Relaxed structures: Be2Ir4GaAl

One point defect at a time was put into Be2Ir4GaAl: Be vacancy; Be-on-Ga antisite; Ir vacancy (next to 1 Al, 4 Be and 3 Ga). The perfect cell has 32 atoms. Its lattice was held, and the atoms relaxed.

A neutral Be vacancy in Be2Ir4GaAl (R-3m), 32-atom cell, relaxed in r2SCAN (VASP):
{"group": "R3m", "cell": {"a": 8.236, "c": 20.187}, "sites": [["Al", "3a", 0, 0, 0.5011], ["Al", "9b", 0.1678, 0.3357, 0.8339], ["Be", "3a", 0, 0, 0.7527], ["Be", "9b", 0.001, 0.5005, 0.2474], ["Be", "9b", 0.0014, 0.5007, 0.7521], ["Ga", "3a", 0, 0, 0.0008], ["Ga", "9b", 0.0061, 0.503, 0.9986], ["Ir", "3a", 0, 0, 0.1247], ["Ir", "3a", 0, 0, 0.3776], ["Ir", "3a", 0, 0, 0.6261], ["Ir", "3a", 0, 0, 0.8742], ["Ir", "9b", 0.0033, 0.5016, 0.3755], ["Ir", "9b", 0.0049, 0.5025, 0.6249], ["Ir", "9b", 0.1673, 0.3347, 0.4582], ["Ir", "9b", 0.1675, 0.3349, 0.2077]]}

A neutral Be vacancy in Be2Ir4GaAl (R-3m), 32-atom cell, relaxed in PBEsol (VASP):
{"group": "R3m", "cell": {"a": 8.213, "c": 20.13}, "sites": [["Al", "3a", 0, 0, 0.5009], ["Al", "9b", 0.168, 0.336, 0.834], ["Be", "3a", 0, 0, 0.7524], ["Be", "9b", 0.0008, 0.5004, 0.2476], ["Be", "9b", 0.0011, 0.5006, 0.7519], ["Ga", "3a", 0, 0, 0.0008], ["Ga", "9b", 0.0058, 0.5029, 0.9987], ["Ir", "3a", 0, 0, 0.1247], ["Ir", "3a", 0, 0, 0.3773], ["Ir", "3a", 0, 0, 0.6261], ["Ir", "3a", 0, 0, 0.8743], ["Ir", "9b", 0.0032, 0.5016, 0.3754], ["Ir", "9b", 0.0047, 0.5023, 0.625], ["Ir", "9b", 0.1673, 0.3347, 0.4581], ["Ir", "9b", 0.1675, 0.3349, 0.2078]]}

A neutral Be-on-Ga antisite in Be2Ir4GaAl (R-3m), 32-atom cell, relaxed in r2SCAN (VASP):
{"group": "R-3m", "cell": {"a": 8.236, "c": 20.187}, "sites": [["Al", "3b", 0, 0, 0.5], ["Al", "9d", 0, 0.5, 0.5], ["Be", "3a", 0, 0, 0], ["Be", "6c", 0, 0, 0.2474], ["Be", "18h", 0.005, 0.5025, 0.751], ["Ga", "9e", 0, 0.5, 0], ["Ir", "6c", 0, 0, 0.123], ["Ir", "6c", 0, 0, 0.3753], ["Ir", "18h", 0.0002, 0.5001, 0.8748], ["Ir", "18h", 0.0074, 0.5037, 0.6256]]}

A neutral Be-on-Ga antisite in Be2Ir4GaAl (R-3m), 32-atom cell, relaxed in PBEsol (VASP):
{"group": "R-3m", "cell": {"a": 8.213, "c": 20.13}, "sites": [["Al", "3b", 0, 0, 0.5], ["Al", "9d", 0, 0.5, 0.5], ["Be", "3a", 0, 0, 0], ["Be", "6c", 0, 0, 0.2477], ["Be", "18h", 0.0048, 0.5024, 0.7508], ["Ga", "9e", 0, 0.5, 0], ["Ir", "6c", 0, 0, 0.1228], ["Ir", "6c", 0, 0, 0.3751], ["Ir", "18h", 0.0003, 0.5001, 0.8749], ["Ir", "18h", 0.0079, 0.5039, 0.6258]]}

A neutral Ir vacancy (next to 1 Al, 4 Be and 3 Ga) in Be2Ir4GaAl (R-3m), 32-atom cell, relaxed in r2SCAN (VASP):
{"group": "R3m", "cell": {"a": 8.236, "c": 20.187}, "sites": [["Al", "3a", 0, 0, 0.0034], ["Al", "9b", 0.0001, 0.5001, 0.0004], ["Be", "3a", 0, 0, 0.2551], ["Be", "3a", 0, 0, 0.7508], ["Be", "9b", 0.1712, 0.3423, 0.5844], ["Be", "9b", 0.1714, 0.3428, 0.0801], ["Ga", "3a", 0, 0, 0.4997], ["Ga", "9b", 0.1757, 0.3514, 0.8313], ["Ir", "3a", 0, 0, 0.3748], ["Ir", "3a", 0, 0, 0.6254], ["Ir", "3a", 0, 0, 0.8748], ["Ir", "9b", 0.0008, 0.5004, 0.6249], ["Ir", "9b", 0.1667, 0.3334, 0.7082], ["Ir", "9b", 0.1674, 0.3349, 0.2093], ["Ir", "9b", 0.1677, 0.3354, 0.4585]]}

A neutral Ir vacancy (next to 1 Al, 4 Be and 3 Ga) in Be2Ir4GaAl (R-3m), 32-atom cell, relaxed in PBEsol (VASP):
{"group": "R3m", "cell": {"a": 8.213, "c": 20.13}, "sites": [["Al", "3a", 0, 0, 0.0045], ["Al", "9b", 0.0005, 0.5002, 0.0004], ["Be", "3a", 0, 0, 0.2546], ["Be", "3a", 0, 0, 0.7511], ["Be", "9b", 0.1709, 0.3419, 0.0804], ["Be", "9b", 0.1712, 0.3423, 0.5842], ["Ga", "3a", 0, 0, 0.4996], ["Ga", "9b", 0.1768, 0.3536, 0.8311], ["Ir", "3a", 0, 0, 0.3748], ["Ir", "3a", 0, 0, 0.6252], ["Ir", "3a", 0, 0, 0.8748], ["Ir", "9b", 0.0009, 0.5004, 0.3747], ["Ir", "9b", 0.0012, 0.5006, 0.6247], ["Ir", "9b", 0.1678, 0.3355, 0.2094], ["Ir", "9b", 0.1679, 0.3359, 0.4587]]}
